Relaxed structures: CuAu5Sn4

The outermost plane of Sn on both faces of a (110) film of CuAu5Sn4 was replaced by Si, Ag or In. The film has 20 atoms in its cell. They relaxed, at the in-plane lattice that an earlier step gave it.

A (110) film of CuAu5Sn4, about 12 Å thick, relaxed in PBEsol:
20
Lattice="5.7713 0 0 -2.8856 5.9206 0 0 0 23.2685" pbc="T T F"
Sn 1.455 1.395 6.564
Au 4.18 0.826 6.728
Sn -1.417 3.486 7.425
Au 1.352 3.946 7.545
Au -2.619 5.826 8.576
Cu -0.018 5.875 8.764
Au 4.367 1.927 9.761
Sn 1.511 2.175 9.962
Au 1.492 4.923 10.703
Sn -1.348 4.555 10.78
Sn 4.423 1.365 12.489
Au 1.492 0.998 12.566
Sn 1.511 3.745 13.306
Au -1.404 3.993 13.507
Cu -0.018 0.046 14.504
Au 3.152 0.095 14.692
Au 1.352 1.975 15.723
Sn 4.355 2.434 15.844
Au -1.591 5.094 16.54
Sn 1.455 4.525 16.704

A (110) film of CuAu5Sn4, about 12 Å thick, with Si for the outermost Sn, relaxed in PBEsol:
20
Lattice="5.7713 0 0 -2.8856 5.9206 0 0 0 23.1411" pbc="T T F"
Au 3.901 0.887 6.685
Si 1.638 1.608 6.996
Sn -1.389 3.519 7.412
Au 1.351 3.973 7.451
Au 0.247 0.045 8.205
Cu -0.09 5.917 8.788
Au 4.423 1.917 9.749
Sn 1.529 2.172 10.028
Au 1.596 4.959 10.496
Sn -1.366 4.575 10.666
Sn 4.406 1.346 12.475
Au 1.596 0.962 12.645
Sn 1.529 3.748 13.113
Au -1.348 4.004 13.393
Cu 5.681 0.004 14.353
Au 0.247 5.876 14.936
Au 1.351 1.948 15.69
Sn 4.382 2.402 15.729
Si 1.638 4.313 16.145
Au -1.871 5.034 16.456

A (110) film of CuAu5Sn4, about 12 Å thick, with Ag for the outermost Sn, relaxed in PBEsol:
20
Lattice="5.7713 0 0 -2.8856 5.9206 0 0 0 23.1411" pbc="T T F"
Au 4.278 0.825 6.652
Ag 1.557 1.458 6.719
Sn -1.459 3.408 7.34
Au 1.222 4.041 7.476
Au -2.599 5.723 8.477
Cu 2.849 0.065 8.672
Au 4.384 1.918 9.741
Sn 1.478 2.179 9.878
Au 1.468 4.942 10.621
Sn -1.338 4.566 10.676
Au 1.468 0.978 12.52
Sn 4.433 1.355 12.465
Sn 1.478 3.742 13.263
Au -1.387 4.003 13.4
Cu 2.849 5.855 14.469
Au 3.172 0.197 14.664
Au 1.222 1.879 15.665
Sn 4.312 2.513 15.801
Ag 1.557 4.463 16.422
Au -1.493 5.096 16.489

A (110) film of CuAu5Sn4, about 12 Å thick, with In for the outermost Sn, relaxed in PBEsol:
20
Lattice="5.7713 0 0 -2.8856 5.9206 0 0 0 23.1411" pbc="T T F"
In 1.458 1.35 6.45
Au 4.2 0.777 6.631
Sn -1.419 3.411 7.369
Au 1.323 3.936 7.447
Au -2.612 5.766 8.493
Cu -0.013 5.849 8.7
Au 4.374 1.856 9.704
Sn 1.506 2.194 9.86
Sn -1.352 4.5 10.68
Au 1.49 4.924 10.681
Au 1.49 0.996 12.46
Sn 4.419 1.42 12.461
Sn 1.506 3.726 13.281
Au -1.397 4.065 13.437
Cu -0.013 0.072 14.441
Au 3.159 0.155 14.648
Au 1.323 1.984 15.694
Sn 4.352 2.51 15.772
Au -1.571 5.144 16.51
In 1.458 4.57 16.691
